Relaxed structures: AuAgZn2

In AuAgZn2, every Zn atom was replaced by Li or Cd. Each began in the structure of AuAgZn2, and the atoms and the lattice relaxed within its symmetry.

AuAgZn2 (Fm-3m), relaxed in PBEsol (VASP):
{"group": "Fm-3m", "cell": {"a": 6.242}, "sites": [["Ag", "4a", 0, 0, 0], ["Au", "4b", 0, 0, 0.5], ["Zn", "8c", 0.25, 0.25, 0.25]]}

AuAgZn2 (Fm-3m), relaxed in LDA (GPAW):
{"group": "Fm-3m", "cell": {"a": 6.171}, "sites": [["Ag", "4a", 0, 0, 0], ["Au", "4b", 0, 0, 0.5], ["Zn", "8c", 0.25, 0.25, 0.25]]}

AuAgZn2 (Fm-3m), relaxed in r2SCAN+rVV10 (VASP):
{"group": "Fm-3m", "cell": {"a": 6.262}, "sites": [["Ag", "4a", 0, 0, 0], ["Au", "4b", 0, 0, 0.5], ["Zn", "8c", 0.25, 0.25, 0.25]]}

AuAgLi2 (Fm-3m), relaxed in PBEsol (VASP):
{"group": "Fm-3m", "cell": {"a": 6.152}, "sites": [["Ag", "4a", 0, 0, 0], ["Au", "4b", 0, 0, 0.5], ["Li", "8c", 0.25, 0.25, 0.25]]}

AuAgLi2 (Fm-3m), relaxed in LDA (GPAW):
{"group": "Fm-3m", "cell": {"a": 6.081}, "sites": [["Ag", "4a", 0, 0, 0], ["Au", "4b", 0, 0, 0.5], ["Li", "8c", 0.25, 0.25, 0.25]]}

AuAgLi2 (Fm-3m), relaxed in r2SCAN+rVV10 (VASP):
{"group": "Fm-3m", "cell": {"a": 6.171}, "sites": [["Ag", "4a", 0, 0, 0], ["Au", "4b", 0, 0, 0.5], ["Li", "8c", 0.25, 0.25, 0.25]]}

AuAgLi2 (Fm-3m), relaxed in vdW-DF-cx (SIESTA):
{"group": "Fm-3m", "cell": {"a": 6.219}, "sites": [["Ag", "4a", 0, 0, 0], ["Au", "4b", 0, 0, 0.5], ["Li", "8c", 0.25, 0.25, 0.25]]}

AuAgCd2 (Fm-3m), unstable to distortion according to a learned potential, relaxed in PBEsol (VASP):
{"group": "Fm-3m", "cell": {"a": 6.631}, "sites": [["Ag", "4a", 0, 0, 0], ["Au", "4b", 0, 0, 0.5], ["Cd", "8c", 0.25, 0.25, 0.25]]}

AuAgCd2 (Fm-3m), unstable to distortion according to a learned potential, relaxed in r2SCAN+rVV10 (VASP):
{"group": "Fm-3m", "cell": {"a": 6.668}, "sites": [["Ag", "4a", 0, 0, 0], ["Au", "4b", 0, 0, 0.5], ["Cd", "8c", 0.25, 0.25, 0.25]]}

AuAgCd2 (Fm-3m), unstable to distortion according to a learned potential, relaxed in vdW-DF-cx (SIESTA):
{"group": "Fm-3m", "cell": {"a": 6.647}, "sites": [["Ag", "4a", 0, 0, 0], ["Au", "4b", 0, 0, 0.5], ["Cd", "8c", 0.25, 0.25, 0.25]]}

AuAgLi2 (Fm-3m), held on the lattice of AuAgZn2, relaxed in PBEsol (VASP):
{"group": "Fm-3m", "cell": {"a": 6.242}, "sites": [["Ag", "4a", 0, 0, 0], ["Au", "4b", 0, 0, 0.5], ["Li", "8c", 0.25, 0.25, 0.25]]}

AuAgLi2 (Fm-3m), held on the lattice of AuAgZn2, relaxed in LDA (GPAW):
{"group": "Fm-3m", "cell": {"a": 6.171}, "sites": [["Ag", "4a", 0, 0, 0], ["Au", "4b", 0, 0, 0.5], ["Li", "8c", 0.25, 0.25, 0.25]]}

AuAgLi2 (Fm-3m), held on the lattice of AuAgZn2, relaxed in r2SCAN+rVV10 (VASP):
{"group": "Fm-3m", "cell": {"a": 6.262}, "sites": [["Ag", "4a", 0, 0, 0], ["Au", "4b", 0, 0, 0.5], ["Li", "8c", 0.25, 0.25, 0.25]]}

AuAgLi2 (Fm-3m), held on the lattice of AuAgZn2, relaxed in vdW-DF-cx (SIESTA):
{"group": "Fm-3m", "cell": {"a": 6.263}, "sites": [["Ag", "4a", 0, 0, 0], ["Au", "4b", 0, 0, 0.5], ["Li", "8c", 0.25, 0.25, 0.25]]}
